Relaxed structures from a DFT study of Na on B's site in BP (F-43m)

They can include metastable forms and reference structures, such as a clean host or a free molecule. Learned potentials proposed many of the starting structures, and made any amorphous part.

A periodic cell (B63NaP64, charge -2), relaxed in r2SCAN:
128
Lattice="-9.0723 0 9.0723 0 9.0723 9.0723 -9.0723 9.0723 0" pbc="T T T"
B -2.318 0.031 2.321
B -9.041 6.752 2.318
P -3.4 3.403 3.401
P -5.673 5.675 3.399
P -7.934 7.951 3.395
P -10.196 10.217 3.398
B -4.537 4.536 4.536
B -6.809 6.806 4.536
B -9.075 9.07 4.535
B -11.339 11.337 4.538
B -6.805 11.338 4.534
B -11.342 6.8 4.553
B -13.631 9.07 4.562
P -5.671 3.404 5.671
P -7.941 5.669 5.671
P -3.4 5.674 5.672
P -10.208 7.94 5.676
P -5.67 7.942 5.669
P -12.479 10.206 5.673
P -7.939 10.207 5.669
P -10.205 12.477 5.671
B -6.808 4.537 6.809
B -9.073 6.802 6.808
B -4.535 6.806 6.808
B -11.341 9.071 6.808
B -6.804 9.071 6.806
B -13.608 11.336 6.809
B -9.072 11.338 6.806
B -4.534 11.338 6.806
B -11.339 13.608 6.808
B -6.805 13.608 6.806
P -7.94 3.399 7.939
P -10.208 5.669 7.938
P -5.671 5.669 7.941
P -12.478 7.938 7.938
P -7.937 7.939 7.939
P -3.395 7.949 7.934
P -14.751 10.207 7.939
P -10.207 10.209 7.938
P -5.668 10.206 7.94
P -12.478 12.474 7.941
P -7.939 12.477 7.939
P -10.195 14.75 7.929
B -2.316 6.75 9.043
B -9.072 4.534 9.073
B -11.341 6.803 9.071
B -6.806 6.802 9.075
B -13.611 9.072 9.072
B -9.073 9.069 9.074
B -4.533 9.069 9.077
B -11.341 11.336 9.074
B -6.804 11.338 9.072
B -15.861 11.358 9.083
B -13.627 13.583 9.079
B -9.074 13.609 9.074
Na -9.447 17.799 9.419
P -10.204 3.398 10.205
P -12.477 5.672 10.205
P -7.939 5.669 10.208
P -14.752 7.944 10.201
P -10.209 7.938 10.208
P -5.673 7.939 10.21
P -12.478 10.207 10.208
P -7.937 10.208 10.207
P -3.397 10.216 10.198
P -14.746 12.474 10.197
P -10.207 12.469 10.208
P -5.671 12.477 10.205
P -12.507 14.706 10.189
P -7.931 14.752 10.195
P -16.92 10.304 10.285
P -10.743 16.474 10.745
B -11.337 4.535 11.337
B -13.611 6.81 11.335
B -9.072 6.803 11.342
B -4.548 6.8 11.345
B -11.341 9.072 11.342
B -6.807 9.07 11.343
B -13.614 11.336 11.343
B -9.072 11.335 11.342
B -4.537 11.338 11.339
B -15.879 13.604 11.344
B -11.342 13.587 11.343
B -6.808 13.609 11.338
B -15.855 9.099 11.357
B -18.117 11.367 11.362
P -10.205 5.671 12.476
P -12.478 7.943 12.476
P -7.938 7.938 12.478
P -14.735 10.196 12.484
P -10.209 10.207 12.478
P -5.672 10.206 12.479
P -17.022 12.487 12.486
P -12.477 12.47 12.476
P -7.941 12.476 12.478
P -14.747 14.743 12.475
P -10.189 14.71 12.506
P -12.509 17.032 12.513
B -11.337 6.809 13.61
B -13.61 9.083 13.609
B -9.072 9.072 13.611
B -11.343 11.337 13.614
B -6.808 11.336 13.607
B -18.136 13.607 13.611
B -13.612 13.604 13.613
B -9.078 13.587 13.625
B -15.878 15.871 13.612
P -10.203 7.943 14.749
P -12.485 10.197 14.733
P -7.939 10.208 14.75
P -14.748 12.47 14.747
P -10.197 12.478 14.741
P -17.021 14.732 14.73
P -12.475 14.743 14.749
P -14.745 17.02 14.745
B -18.118 15.855 15.849
B -11.357 9.099 15.853
B -9.083 11.363 15.855
B -11.343 13.603 15.88
B -13.612 15.871 15.88
B -15.862 18.132 15.861
P -10.294 10.319 16.905
P -16.921 16.933 16.92
P -12.487 12.487 17.024
P -14.732 14.732 17.022
B -11.361 11.368 18.118
B -13.611 13.608 18.136
B -15.851 15.855 18.119

A periodic cell (B63NaP64), relaxed in r2SCAN:
128
Lattice="-9.0723 0 9.0723 0 9.0723 9.0723 -9.0723 9.0723 0" pbc="T T T"
B -4.538 4.535 0.003
Na -9.007 9.134 0.572
B -4.535 2.262 2.272
B -2.266 4.538 2.273
B -4.538 6.808 2.273
P -3.403 3.404 3.402
P -5.671 5.671 3.402
P -7.944 7.945 3.409
P -10.196 10.203 3.402
B -4.545 0.002 4.548
B -2.266 2.265 4.531
B -4.538 4.534 4.54
B -6.805 6.804 4.536
B -2.268 6.807 4.539
B -9.073 9.071 4.545
B -9.071 4.522 4.553
B -11.343 6.797 4.555
B -4.523 9.076 4.56
B -6.804 11.343 4.551
B -9.075 13.622 4.562
P -5.673 3.402 5.672
P -7.941 5.674 5.67
P -3.403 5.672 5.673
P -10.208 7.938 5.68
P -5.669 7.943 5.672
P -12.473 10.206 5.669
P -7.937 10.209 5.679
P -10.206 12.475 5.671
B -11.34 4.532 6.814
B -6.808 4.542 6.802
B -13.615 6.8 6.814
B -9.071 6.803 6.81
B -4.539 6.804 6.806
B -11.343 9.072 6.81
B -6.805 9.069 6.81
B -13.605 11.335 6.8
B -9.076 11.339 6.81
B -4.53 11.338 6.813
B -11.344 13.598 6.803
B -6.805 13.609 6.811
P -7.947 3.416 7.925
P -10.208 5.673 7.943
P -5.675 5.675 7.937
P -12.479 7.94 7.942
P -7.94 7.941 7.944
P -3.409 7.947 7.932
P -14.741 10.198 7.923
P -10.209 10.207 7.942
P -5.67 10.208 7.942
P -12.476 12.471 7.937
P -7.939 12.473 7.942
P -10.202 14.728 7.927
B -6.755 2.321 9.009
B -2.314 6.751 9.029
B -9.071 4.539 9.076
B -4.533 4.539 9.057
B -11.343 6.804 9.077
B -6.806 6.803 9.077
B -13.611 9.074 9.075
B -9.075 9.071 9.078
B -4.538 9.067 9.076
B -11.344 11.337 9.076
B -6.805 11.338 9.078
B -9.077 13.602 9.076
P -10.211 3.407 10.203
P -12.477 5.672 10.21
P -7.941 5.676 10.211
P -14.746 7.937 10.2
P -10.21 7.939 10.212
P -5.675 7.939 10.21
P -12.473 10.207 10.21
P -7.94 10.207 10.21
P -3.403 10.209 10.196
P -14.723 12.499 10.214
P -10.209 12.469 10.21
P -5.67 12.475 10.209
P -12.512 14.703 10.219
P -7.936 14.734 10.202
P -10.536 16.656 10.485
P -16.582 10.643 10.576
B -9.075 6.804 11.346
B -4.546 6.8 11.347
B -11.343 9.07 11.347
B -6.806 9.07 11.345
B -13.6 11.335 11.35
B -9.074 11.337 11.347
B -6.807 13.603 11.346
B -9.068 2.331 11.386
B -6.812 4.545 11.351
B -15.826 9.069 11.383
B -2.295 9.071 11.362
B -11.343 13.594 11.351
B -9.068 15.829 11.379
P -10.208 5.673 12.485
P -12.479 7.943 12.486
P -7.942 7.939 12.479
P -14.712 10.199 12.516
P -10.208 10.205 12.481
P -5.673 10.206 12.48
P -17.023 12.516 12.524
P -12.474 12.465 12.488
P -7.94 12.473 12.482
P -14.751 14.744 12.485
P -10.212 14.705 12.518
P -12.504 17.001 12.513
B -6.812 6.802 13.614
B -9.073 9.07 13.614
B -11.338 11.333 13.622
B -6.808 11.335 13.613
B -13.61 13.606 13.615
P -10.206 7.938 14.75
P -12.477 10.195 14.748
P -7.942 10.206 14.749
P -10.203 12.481 14.742
P -17.02 14.734 14.743
P -14.742 17.004 14.739
P -14.742 12.473 14.756
P -12.479 14.738 14.758
B -11.347 9.083 15.865
B -6.798 9.06 15.858
B -9.082 11.356 15.861
B -18.134 15.856 15.855
P -10.269 10.285 16.929
P -16.953 16.925 16.928
P -12.485 12.488 17.025
P -14.734 14.725 17.024
B -11.354 11.36 18.124
B -15.863 15.856 18.128

A periodic cell (B63NaP64, charge +2), relaxed in r2SCAN:
128
Lattice="-9.0723 0 9.0723 0 9.0723 9.0723 -9.0723 9.0723 0" pbc="T T T"
B -4.566 4.57 0.013
B -6.831 6.84 0.027
Na -0.46 0.452 0.405
B -4.531 2.27 2.264
B -6.801 4.535 2.273
B -9.049 6.761 2.317
B -4.532 6.803 2.274
B -6.742 9.055 2.327
P -3.398 3.401 3.397
P -5.669 5.672 3.404
P -7.936 7.943 3.426
P -10.192 10.199 3.41
B -6.802 2.277 4.531
B -2.264 2.27 4.531
B -9.059 4.549 4.533
B -4.534 4.535 4.534
B -6.801 6.802 4.543
B -2.275 6.804 4.531
B -9.069 9.073 4.549
B -4.544 9.067 4.539
B -4.556 0.03 4.555
B -0.015 4.565 4.561
B -11.349 6.812 4.559
B -6.81 11.352 4.552
P -5.67 3.407 5.668
P -7.939 5.679 5.678
P -3.405 5.672 5.668
P -10.209 7.946 5.683
P -5.676 7.943 5.675
P -12.469 10.215 5.674
P -7.941 10.214 5.682
P -10.208 12.477 5.673
B -9.053 2.327 6.742
B -2.328 9.055 6.74
B -6.825 0.041 6.822
B -4.532 2.276 6.8
B -6.803 4.539 6.803
B -2.274 4.535 6.801
B -11.35 4.556 6.808
B -13.625 6.828 6.824
B -9.073 6.811 6.81
B -4.541 6.802 6.802
B -0.028 6.839 6.827
B -11.341 9.08 6.811
B -6.81 9.075 6.809
B -9.077 11.346 6.81
B -4.554 11.353 6.807
B -6.823 13.633 6.821
P -7.942 3.417 7.94
P -10.212 5.684 7.94
P -5.679 5.679 7.938
P -7.945 7.947 7.944
P -3.424 7.945 7.936
P -12.474 7.951 7.947
P -14.727 10.22 7.939
P -10.209 10.215 7.944
P -5.683 10.215 7.939
P -12.474 12.478 7.938
P -7.946 12.479 7.945
P -10.214 14.731 7.939
B -6.748 2.321 9.054
B -4.536 4.545 9.057
B -9.07 4.551 9.068
B -11.342 6.812 9.077
B -6.81 6.811 9.073
B -2.313 6.765 9.051
B -13.606 9.082 9.079
B -9.077 9.08 9.078
B -4.55 9.074 9.068
B -11.343 11.347 9.076
B -6.81 11.347 9.076
B -9.079 13.612 9.079
P -10.194 3.411 10.19
P -12.473 5.677 10.208
P -7.943 5.684 10.209
P -14.726 7.944 10.217
P -10.211 7.948 10.21
P -5.684 7.947 10.207
P -12.472 10.215 10.211
P -7.945 10.216 10.208
P -3.411 10.201 10.189
P -14.713 12.515 10.225
P -10.212 12.477 10.21
P -5.674 12.478 10.206
P -12.522 14.713 10.232
P -7.941 14.731 10.214
P -16.678 10.436 10.455
P -10.457 16.674 10.465
B -11.337 4.532 11.336
B -6.811 4.555 11.348
B -9.078 6.812 11.341
B -4.56 6.812 11.348
B -11.344 9.078 11.343
B -6.812 9.081 11.341
B -13.605 11.345 11.347
B -9.077 11.347 11.343
B -11.348 13.606 11.349
B -18.123 11.373 11.368
B -11.363 18.137 11.362
P -10.21 5.677 12.47
P -12.478 7.945 12.475
P -7.949 7.952 12.472
P -14.713 10.218 12.518
P -10.213 10.216 12.47
P -5.676 10.216 12.467
P -17.009 12.515 12.515
P -12.485 12.48 12.483
P -7.94 12.479 12.472
P -10.23 14.713 12.521
P -14.762 14.756 12.492
P -12.515 16.995 12.514
B -6.825 6.827 13.623
B -9.081 9.083 13.605
B -11.347 11.346 13.604
B -13.619 13.624 13.617
P -10.218 7.945 14.724
P -12.52 10.216 14.709
P -7.942 10.222 14.725
P -10.222 12.519 14.707
P -14.757 12.494 14.755
P -17.023 14.763 14.757
P -12.494 14.757 14.759
P -14.756 17.017 14.753
P -10.485 10.476 16.646
P -12.521 12.521 17.007
P -14.761 14.765 17.021
P -16.979 16.99 16.977
B -11.378 11.382 18.121

A periodic cell (B63NaP64, charge -1, atomic moments summing to 0.6 μB), relaxed in r2SCAN:
128
Lattice="-9.0723 0 9.0723 0 9.0723 9.0723 -9.0723 9.0723 0" pbc="T T T"
Na -9.215 8.971 0.571
B -2.326 0.008 2.318
B -4.537 2.264 2.272
B -9.058 6.749 2.313
P -3.4 3.405 3.401
P -5.67 5.675 3.4
P -7.941 7.947 3.398
P -10.199 10.207 3.398
B -6.807 2.265 4.542
B -4.535 4.538 4.539
B -6.806 6.807 4.534
B -9.073 9.071 4.54
B -11.337 11.339 4.534
B -6.802 11.34 4.542
B -9.073 4.515 4.561
B -11.343 6.8 4.55
B -13.63 9.075 4.567
B -9.066 13.621 4.556
P -5.67 3.405 5.671
P -7.939 5.673 5.671
P -3.399 5.676 5.672
P -10.207 7.939 5.676
P -5.668 7.944 5.67
P -12.473 10.21 5.673
P -7.936 10.21 5.674
P -10.203 12.478 5.672
B -11.341 4.532 6.813
B -6.803 4.543 6.806
B -13.609 6.801 6.812
B -9.071 6.804 6.809
B -4.537 6.807 6.807
B -11.339 9.073 6.809
B -6.804 9.07 6.809
B -13.601 11.341 6.806
B -9.072 11.339 6.809
B -4.533 11.34 6.81
B -11.338 13.605 6.807
B -6.801 13.61 6.81
P -7.94 3.41 7.929
P -10.207 5.671 7.941
P -5.668 5.674 7.941
P -12.475 7.94 7.941
P -7.938 7.939 7.942
P -3.402 7.952 7.928
P -14.739 10.205 7.927
P -10.206 10.208 7.941
P -5.669 10.209 7.94
P -12.473 12.477 7.941
P -7.937 12.478 7.94
P -10.192 14.745 7.925
B -6.747 2.325 9.036
B -2.317 6.752 9.02
B -9.068 4.537 9.075
B -11.338 6.805 9.076
B -6.804 6.803 9.076
B -13.607 9.075 9.074
B -9.072 9.071 9.077
B -4.537 9.069 9.077
B -11.34 11.338 9.076
B -6.805 11.338 9.077
B -13.609 13.604 9.073
B -9.074 13.607 9.075
B -4.537 13.608 9.071
P -10.209 3.405 10.202
P -12.475 5.673 10.208
P -7.938 5.673 10.211
P -14.743 7.938 10.199
P -10.205 7.94 10.211
P -5.674 7.94 10.211
P -12.471 10.207 10.21
P -7.938 10.208 10.211
P -3.403 10.214 10.199
P -14.717 12.499 10.206
P -10.205 12.47 10.21
P -5.67 12.477 10.209
P -12.5 14.716 10.207
P -7.931 14.745 10.196
P -16.71 10.508 10.441
P -10.664 16.548 10.616
B -11.334 4.539 11.343
B -13.606 6.811 11.342
B -9.07 6.805 11.347
B -4.547 6.805 11.35
B -11.338 9.072 11.346
B -6.805 9.072 11.347
B -13.604 11.335 11.346
B -9.071 11.338 11.346
B -15.879 13.61 11.347
B -11.338 13.591 11.349
B -6.808 13.607 11.344
B -9.061 2.316 11.375
B -15.831 9.079 11.373
P -10.203 5.675 12.484
P -12.473 7.944 12.483
P -7.938 7.941 12.481
P -14.718 10.196 12.504
P -10.204 10.207 12.481
P -5.673 10.207 12.484
P -17.022 12.504 12.509
P -12.474 12.469 12.482
P -7.94 12.474 12.483
P -14.747 14.744 12.48
P -10.196 14.703 12.517
P -12.519 17.026 12.525
B -11.334 6.811 13.615
B -13.596 9.08 13.625
B -9.07 9.072 13.616
B -11.338 11.335 13.618
B -13.607 13.607 13.613
B -15.876 15.876 13.614
P -12.478 10.201 14.744
P -14.742 12.476 14.75
P -10.2 12.476 14.748
P -17.012 14.743 14.742
P -10.2 7.945 14.756
P -7.938 10.206 14.755
P -12.475 14.742 14.754
P -14.745 17.016 14.751
B -11.351 9.094 15.863
B -9.083 11.354 15.866
B -18.12 15.867 15.862
B -15.868 18.127 15.87
P -10.275 10.288 16.938
P -12.487 12.488 17.026
P -14.728 14.732 17.025
P -16.953 16.957 16.964
B -11.361 11.364 18.12
B -15.853 15.856 18.121

A periodic cell (B63NaP64, charge +1, atomic moments summing to 0.6 μB), relaxed in r2SCAN:
128
Lattice="-9.0723 0 9.0723 0 9.0723 9.0723 -9.0723 9.0723 0" pbc="T T T"
B -2.269 2.272 0.004
B -4.526 4.524 0.022
B -6.778 6.778 0.004
Na -8.724 8.795 0.398
B -2.314 0.03 2.31
B -4.545 2.272 2.283
B -0.025 2.332 2.326
B -6.811 4.542 2.281
B -2.275 4.544 2.284
B -9.092 6.775 2.315
B -4.544 6.81 2.283
B -6.768 9.091 2.322
P -3.409 3.408 3.413
P -5.679 5.679 3.413
P -7.953 7.953 3.424
P -10.209 10.211 3.425
B -4.538 0.019 4.549
B -6.812 2.272 4.547
B -4.543 4.54 4.547
B -6.81 6.81 4.548
B -2.275 6.809 4.547
B -2.275 2.273 4.55
B -9.073 4.524 4.565
B -0.019 4.54 4.557
B -11.343 6.801 4.565
B -9.08 9.079 4.558
B -4.523 9.076 4.572
B -6.806 11.345 4.562
P -5.679 3.409 5.679
P -7.946 5.678 5.684
P -3.41 5.678 5.681
P -10.21 7.943 5.693
P -5.675 7.947 5.685
P -12.476 10.213 5.687
P -7.942 10.212 5.692
P -10.214 12.476 5.688
B -6.78 0.034 6.774
B -9.087 2.273 6.82
B -4.539 2.275 6.812
B -11.338 4.532 6.827
B -6.809 4.544 6.814
B -2.279 4.536 6.814
B -13.606 6.803 6.824
B -9.075 6.808 6.822
B -4.545 6.806 6.816
B -0.029 6.769 6.768
B -11.344 9.077 6.821
B -6.809 9.074 6.822
B -2.269 9.085 6.824
B -9.079 11.342 6.821
B -4.53 11.337 6.828
B -6.807 13.604 6.821
P -7.952 3.42 7.941
P -5.679 5.678 7.949
P -3.419 7.95 7.944
P -14.737 10.213 7.948
P -10.21 5.677 7.955
P -12.474 7.944 7.954
P -7.943 7.944 7.955
P -10.21 10.21 7.955
P -5.675 10.211 7.954
P -12.479 12.476 7.951
P -7.943 12.473 7.954
P -10.216 14.734 7.95
B -6.77 2.326 9.046
B -9.076 4.543 9.089
B -4.541 4.539 9.071
B -11.342 6.81 9.089
B -6.81 6.807 9.087
B -2.326 6.768 9.058
B -13.608 9.08 9.084
B -9.077 9.074 9.088
B -4.545 9.073 9.089
B -11.345 11.343 9.085
B -6.811 11.339 9.089
B -9.082 13.606 9.084
P -10.219 3.416 10.215
P -12.478 5.679 10.22
P -7.945 5.681 10.22
P -10.21 7.945 10.223
P -5.681 7.943 10.22
P -14.742 7.953 10.214
P -12.473 10.212 10.222
P -7.945 10.209 10.222
P -3.416 10.219 10.212
P -14.72 12.506 10.231
P -10.212 12.472 10.222
P -5.678 12.478 10.219
P -12.514 14.708 10.232
P -7.953 14.741 10.213
P -16.704 10.576 10.522
P -10.535 16.738 10.479
B -6.814 4.549 11.358
B -9.078 6.807 11.356
B -4.553 6.804 11.354
B -11.344 9.074 11.357
B -6.81 9.074 11.355
B -13.602 11.341 11.36
B -9.076 11.341 11.356
B -11.347 13.598 11.361
P -10.214 5.678 12.488
P -12.481 7.948 12.491
P -7.945 7.944 12.484
P -14.709 10.211 12.529
P -10.211 10.211 12.489
P -5.679 10.213 12.486
P -17.016 12.514 12.528
P -12.474 12.469 12.503
P -7.946 12.479 12.488
P -14.751 14.744 12.494
P -10.218 14.707 12.528
P -12.507 16.997 12.52
B -6.815 6.806 13.618
B -9.077 9.073 13.62
B -11.339 11.335 13.635
B -13.611 13.61 13.628
P -7.954 10.22 14.748
P -17.018 14.713 14.731
P -14.721 17.003 14.731
P -10.219 7.951 14.75
P -12.473 10.2 14.766
P -14.739 12.472 14.767
P -10.205 12.475 14.762
P -12.475 14.736 14.769
P -16.772 16.764 16.725
P -10.225 10.226 17.009
P -12.473 12.476 17.035
P -14.713 14.709 17.03

A periodic cell (B26NaP27, charge +2), relaxed in HSE06:
54
Lattice="-6.8043 0 6.8043 0 6.8043 6.8043 -6.8043 6.8043 0" pbc="T T T"
Na -0.439 0.49 0.358
B -6.764 4.503 2.283
B -2.273 4.508 2.261
B -4.517 6.73 2.286
B -6.803 9.089 2.297
P -3.403 3.378 3.39
P -5.678 5.656 3.427
P -7.933 7.913 3.404
B -4.538 4.502 4.539
B -2.291 6.722 4.505
B -6.81 6.792 4.546
B -9.076 9.053 4.53
B -0.021 4.558 4.562
B -4.567 9.099 4.561
P -5.688 3.39 5.676
P -7.951 5.665 5.668
P -3.426 5.655 5.673
P -10.203 7.914 5.659
P -5.684 7.933 5.668
P -7.938 10.18 5.657
B -4.517 2.258 6.769
B -6.815 4.531 6.8
B -2.281 4.498 6.763
B -9.078 6.795 6.809
B -4.555 6.793 6.8
B -6.817 9.059 6.809
B -4.6 11.385 6.813
P -7.937 3.391 7.912
P -10.2 5.651 7.926
P -5.689 5.666 7.928
P -7.943 7.923 7.927
P -3.419 7.92 7.911
P -5.676 10.185 7.926
P -10.227 10.208 7.986
P -12.132 8.175 8.245
P -8.177 12.147 8.198
B -4.57 4.551 9.091
B -6.818 6.795 9.067
B -2.295 6.795 9.085
B -9.065 9.057 9.064
B -4.538 9.058 9.066
P -7.94 5.645 10.179
P -5.674 7.921 10.182
P -10.212 7.989 10.225
P -12.502 10.246 10.244
P -7.985 10.205 10.215
P -10.26 12.477 10.24
B -6.776 9.071 11.302
B -4.58 6.811 11.364
B -9.109 11.351 11.361
P -8.275 8.229 12.08
P -10.277 10.261 12.502
P -12.524 12.496 12.483
B -9.132 9.107 13.578

A periodic cell (B26NaP27, charge +1, net moment 1 μB), relaxed in HSE06:
54
Lattice="-6.8043 0 6.8043 0 6.8043 6.8043 -6.8043 6.8043 0" pbc="T T T"
Na -6.82 6.822 0.687
P -3.4 3.405 3.347
P -5.688 5.691 3.352
P -7.917 7.922 3.352
B -2.259 2.264 4.477
B -9.078 4.531 4.547
B -4.542 4.545 4.477
B -6.802 6.807 4.513
P -5.672 3.433 5.625
P -7.933 5.675 5.646
P -3.43 5.679 5.622
P -10.176 7.935 5.623
P -5.672 7.939 5.646
P -7.933 10.182 5.624
B -4.499 2.303 6.681
B -2.301 4.507 6.681
B -6.797 4.546 6.787
B -9.064 6.81 6.786
B -4.542 6.803 6.786
B -6.808 9.068 6.787
P -7.929 3.406 7.898
P -10.204 5.677 7.897
P -5.673 5.679 7.917
P -7.932 7.935 7.916
P -3.402 7.936 7.897
P -5.675 10.208 7.897
P -10.204 10.21 8.029
P -12.056 8.356 8.207
P -8.352 12.058 8.208
B -9.067 4.542 9.038
B -4.538 9.072 9.038
B -6.784 2.325 9.073
B -4.566 4.571 9.1
B -11.288 6.819 9.071
B -6.803 6.807 9.058
B -2.318 6.793 9.072
B -9.039 9.043 9.099
B -6.819 11.288 9.071
P -7.939 5.669 10.173
P -10.171 7.935 10.243
P -5.665 7.944 10.174
P -12.483 10.246 10.245
P -7.928 10.174 10.244
P -10.24 12.485 10.246
B -6.82 4.559 11.335
B -9.052 6.786 11.331
B -4.555 6.827 11.335
B -11.333 9.083 11.35
B -6.783 9.058 11.332
P -7.961 7.968 12.382
P -12.458 12.459 12.394
P -10.206 10.21 12.489
B -9.057 9.062 13.573
B -11.355 11.358 13.573

A periodic cell (B26NaP27), relaxed in HSE06:
54
Lattice="-6.8043 0 6.8043 0 6.8043 6.8043 -6.8043 6.8043 0" pbc="T T T"
Na -6.822 6.807 0.732
P -3.401 3.405 3.336
P -5.689 5.693 3.324
P -7.916 7.921 3.325
B -2.254 2.259 4.46
B -4.547 4.551 4.46
B -6.803 6.806 4.495
P -5.673 3.433 5.607
P -7.932 5.677 5.634
P -3.431 5.683 5.602
P -10.174 7.934 5.606
P -5.673 7.938 5.632
P -7.93 10.181 5.604
B -2.298 4.511 6.645
B -4.502 2.299 6.653
B -6.795 4.547 6.778
B -9.062 6.812 6.779
B -4.543 6.802 6.778
B -6.81 9.067 6.778
P -7.935 3.406 7.885
P -10.204 5.672 7.886
P -5.673 5.679 7.914
P -7.931 7.935 7.914
P -3.401 7.941 7.886
P -5.67 10.208 7.886
P -10.196 10.218 8.033
P -12.044 8.37 8.176
P -8.38 12.032 8.191
B -9.061 4.547 9.034
B -4.545 9.065 9.034
B -6.778 2.331 9.058
B -4.567 4.574 9.102
B -11.282 6.826 9.059
B -6.802 6.808 9.062
B -2.327 6.786 9.062
B -9.036 9.042 9.102
B -6.827 11.28 9.06
P -7.936 5.673 10.186
P -10.172 7.92 10.237
P -5.668 7.941 10.189
P -12.496 10.244 10.237
P -7.911 10.172 10.242
P -10.241 12.501 10.243
B -6.797 4.562 11.338
B -9.05 6.812 11.333
B -4.557 6.803 11.34
B -11.334 9.082 11.335
B -6.807 9.053 11.341
B -9.076 11.336 11.337
P -7.946 7.949 12.442
P -12.47 12.471 12.449
P -10.205 10.21 12.474
B -9.067 9.071 13.549
B -11.344 11.347 13.55

A periodic cell (B26NaP27, charge -1, net moment 1 μB), relaxed in HSE06:
54
Lattice="-6.8043 0 6.8043 0 6.8043 6.8043 -6.8043 6.8043 0" pbc="T T T"
Na -6.926 6.698 0.69
P -5.671 5.687 3.346
P -7.923 7.938 3.346
P -3.395 3.41 3.351
B -2.255 2.271 4.489
B -4.535 4.551 4.488
B -6.798 6.811 4.503
P -5.666 3.415 5.623
P -7.933 5.677 5.637
P -3.397 5.692 5.608
P -10.195 7.944 5.622
P -5.663 7.946 5.633
P -7.917 10.213 5.609
B -4.49 2.318 6.713
B -2.281 4.522 6.675
B -6.791 4.547 6.777
B -9.063 6.819 6.777
B -4.53 6.806 6.775
B -6.804 9.079 6.775
P -7.932 3.406 7.889
P -10.204 5.676 7.89
P -5.665 5.679 7.909
P -7.93 7.945 7.91
P -3.392 7.943 7.895
P -10.178 10.236 7.916
P -5.667 10.216 7.894
P -12.149 8.267 8.133
P -8.426 11.985 8.319
B -9.058 4.55 9.035
B -4.538 9.072 9.041
B -6.794 2.319 9.067
B -4.545 4.554 9.065
B -11.293 6.813 9.067
B -6.796 6.813 9.052
B -2.319 6.816 9.089
B -9.055 9.065 9.066
B -6.795 11.29 9.085
P -7.928 5.68 10.181
P -10.177 7.927 10.203
P -5.667 7.943 10.19
P -12.488 10.238 10.202
P -7.908 10.175 10.226
P -10.241 12.505 10.229
B -6.775 4.558 11.32
B -9.052 6.833 11.317
B -4.549 6.797 11.34
B -11.331 9.084 11.32
B -6.812 9.063 11.34
B -9.072 11.341 11.335
P -7.952 7.961 12.43
P -12.459 12.464 12.436
P -10.202 10.213 12.464
B -9.067 9.077 13.55
B -11.339 11.346 13.551

A periodic cell (B26NaP27, charge -2), relaxed in HSE06:
54
Lattice="-6.8043 0 6.8043 0 6.8043 6.8043 -6.8043 6.8043 0" pbc="T T T"
B -2.298 0.034 2.305
B -6.763 4.51 2.299
P -3.389 3.415 3.365
P -5.65 5.696 3.362
P -7.915 7.956 3.362
B -2.257 2.274 4.514
B -9.064 4.542 4.546
B -4.529 4.547 4.514
B -6.796 6.812 4.515
P -5.663 3.402 5.641
P -3.384 5.687 5.632
P -10.208 7.946 5.642
P -5.658 7.95 5.639
P -7.921 10.223 5.632
P -7.93 5.678 5.651
B -4.54 2.268 6.78
B -6.791 4.544 6.787
B -2.305 4.496 6.752
B -9.064 6.818 6.787
B -4.523 6.809 6.786
B -6.798 9.085 6.786
Na -7.216 13.249 7.162
P -7.923 3.394 7.901
P -10.214 5.684 7.902
P -5.658 5.675 7.917
P -7.933 7.95 7.917
P -3.376 7.944 7.904
P -10.237 10.175 7.881
P -5.663 10.232 7.903
P -12.409 8.003 7.963
P -8.486 11.918 8.476
B -9.058 4.55 9.035
B -4.529 9.079 9.042
B -4.535 4.539 9.061
B -11.315 6.84 9.063
B -6.798 6.811 9.055
B -13.572 9.097 9.062
B -9.068 9.073 9.061
P -7.931 5.676 10.187
P -10.194 7.929 10.175
P -5.662 7.948 10.181
P -12.484 10.22 10.177
P -7.905 10.191 10.217
P -10.228 12.505 10.225
B -9.077 6.846 11.299
B -4.534 6.804 11.327
B -11.328 9.085 11.318
B -6.802 9.084 11.322
B -13.567 11.338 11.305
P -7.993 8.023 12.355
P -12.412 12.433 12.378
P -10.2 10.217 12.467
B -9.069 9.086 13.552
B -11.331 11.345 13.553

A periodic cell (B26NaP27, charge +4), relaxed in HSE06:
54
Lattice="-6.8043 0 6.8043 0 6.8043 6.8043 -6.8043 6.8043 0" pbc="T T T"
B -2.294 2.278 0.058
B -4.527 4.511 0.057
B -2.288 0.045 2.279
B -4.542 2.264 2.289
B -0.058 2.272 2.28
B -6.765 4.517 2.28
B -2.281 4.526 2.29
B -4.535 6.745 2.278
P -3.411 3.395 3.411
P -5.681 5.663 3.426
P -7.946 7.931 3.426
B -4.548 0.025 4.537
B -6.782 2.26 4.537
B -2.281 2.265 4.543
B -4.541 4.526 4.543
B -0.04 4.53 4.537
B -6.814 6.797 4.541
B -2.274 6.765 4.537
B -4.553 9.058 4.531
P -5.693 3.416 5.674
P -7.943 5.668 5.664
P -3.431 5.678 5.675
P -10.195 7.917 5.675
P -5.684 7.926 5.664
P -7.933 10.178 5.675
B -4.552 2.254 6.76
B -6.82 4.537 6.803
B -2.271 4.535 6.761
B -9.073 6.79 6.803
B -4.554 6.803 6.803
B -6.806 9.056 6.803
P -7.946 3.428 7.935
P -10.183 5.664 7.932
P -5.686 5.67 7.917
P -7.94 7.923 7.917
P -3.444 7.93 7.933
P -10.216 10.198 7.945
P -5.681 10.166 7.934
P -12.256 8.162 8.196
P -8.179 12.234 8.2
B -4.553 4.535 9.047
B -9.074 9.057 9.047
B -6.813 6.797 9.055
P -7.93 5.68 10.182
P -5.697 7.915 10.181
P -10.222 7.967 10.18
P -12.45 10.194 10.182
P -7.981 10.203 10.182
P -10.209 12.429 10.181
B -9.073 11.339 11.335
P -8.285 8.272 12.172
P -12.143 12.124 12.168
P -10.215 10.198 12.425
Na -6.814 6.788 13.404
